Magnetic moments of Co3Sn2O8 (P21/c)

The starting structure is that of Fe3Si2O8 (P21/c), with Fe replaced by Co, and Si replaced by Sn.

Method
VASP relaxed the atoms and the lattice in PBE+U, with PBE PAW potentials (O, Co, Sn_d), a 520 eV cutoff, Gaussian smearing of 0.05 eV, U = 3.32 eV on Co d and 4×4×3 k-points along the computed cell's own vectors. r2SCAN was run once at that geometry, with no U, from the same starting spins. The spins are collinear and spin–orbit coupling is left out, so no moment has an orbital part. An atom's moment is the part within a sphere round it, so the atoms' moments needn't add up to the cell's. In a test, such moments on V to Ni lay typically 0.2 to 0.4 μB from measured ordered moments. In a test, a search of spin orders like the one below ended with antiparallel spins for three in four known antiferromagnets, and with parallel ones for seven in eight ferromagnets.

Computing times, on virtual CPUs of a shared Intel Xeon server
Method | k-points | Work | Runs | Total CPU time
PBE+U (VASP) | 4×4×3 | 1 cell of 26 atoms, relaxed | 16 | 40 h
r2SCAN (VASP) | 4×4×3 | 1 cell of 26 atoms, fixed geometry | 1 | 11 h
A total includes any relaxation, mostly from another method's geometry, and further runs for band edges, spin states, other properties or references, whose cells and meshes can differ.

A machine-learned potential finds that the relaxed structure, once disturbed, distorts and gains about 5 meV per atom or more. The atoms moved far, or the cell changed much in shape, as it relaxed. So its bonds may not be those of the starting structure. In a metal, r2SCAN tends to overstate moments. The PBE+U formation energy is against the pure elements, each relaxed by the same method but with no U on Co. It includes the fitted corrections of Wang et al. (2021) that the Materials Project uses: −0.687 eV for each O and −1.638 eV for each Co. In a test on known compounds, such values lay typically 0.05 eV per atom from measured enthalpies, and over 0.18 in one case of ten. It doesn't show whether the crystal is stable against other compounds.

Results
Property | Method and value
Net spin moment of the 26-atom cell | PBE+U gives 18.00 μB, r2SCAN gives 18.00 μB
Formation energy | PBE+U gives −1.554 eV/atom
Volume | PBE+U gives 12.51 Å³ per atom

In PBE+U the state given has parallel spins, and no gap or one of under 0.1 eV. Its spins started with sizes of 0.6 μB on Co. The crystal was first relaxed from a start with parallel spins, and two other patterns of signs were then tried at that geometry. The first state is the one given. The nearest other had antiparallel spins that cancel, and lay 3 meV per atom of Co above it. So small a difference leaves the true order open. The relaxation kept the symmetry of the atoms and their starting spins. Any distortions of under 0.02 Å were then averaged out.

Structure
The crystal is monoclinic, P21/c (No. 14), with a = 6.222 Å, b = 5.590 Å, c = 9.365 Å, β = 93.2°. These and the sites are of the conventional cell, and the computed one has 26 atoms.

Element | Site | Position | Spin moment in PBE+U (μB) | Spin moment in r2SCAN (μB)
O | 4e | 0.0218, 0.3200, 0.1727 | 0.02 | 0.04
O | 4e | 0.5842, 0.1291, 0.1996 | 0.24 | 0.25
O | 4e | 0.2472, 0.1374, 0.4201 | 0.07 | 0.11
O | 4e | 0.1650, 0.8698, 0.0713 | 0.12 | 0.14
Co | 4e | 0.6629, 0.4553, 0.2472 | 2.91 | 2.88
Co | 2c | 0, 0, 1/2 | 1.98 | 1.90
Sn | 4e | 0.1423, 0.4776, 0.3665 | 0.01 | 0.01